Computed properties of Pb2Si3Ge5 (C2)

This crystal was modelled from Sn2Si3Ge5 (C2; itself made from SiGe by substitution) by replacing Sn by Pb.

PBEsol: plane-wave DFT, gave the structure
PET-OMat-S: machine-learned potential, relaxed for itself

Computing times, on virtual CPUs of a shared Intel Xeon (Granite Rapids) server
Method | k-points | One run
PBEsol | 7×7×5 | 2.7 min on 2 CPUs
PET-OMat-S | n/a | under 1 s on 1 CPU
One run is the wall time to compute the 10-atom cell from scratch, at fixed geometry with those k-points, plus any analysis of its bands, orbitals and charges, which differs between methods.

The density of states is a broadened average over interpolated bands, and can be 20% or more from the value at the Fermi level itself.

The crystal is monoclinic, C2 (No. 5), with a = 12.952 Å, b = 5.838 Å, c = 9.159 Å, β = 134.6°. Its sites are Si 2a (0, 0.002, 0), 4c (0.1074, 0.500, 0.813); Ge 4c (0.1899, 0.776, 0.074), 4c (0.0761, 0.252, 0.269), 2b (0, 0.691, 1/2); Pb 4c (0.1978, 0.000, 0.605).

At 0 K, PET-OMat-S finds no imaginary vibration in a supercell of 40 atoms. In PBEsol it is unstable against its elements.

Formation energy (eV/atom): PBEsol gives 0.155, PET-OMat-S gives 0.159
Volume per atom (Å³): PBEsol gives 24.67, PET-OMat-S gives 25.72
Bulk modulus (GPa): PET-OMat-S gives 54
Density of states within 0.4 eV of E_F (states/eV per atom): PBEsol gives 0.07

It has no band gap in PBEsol.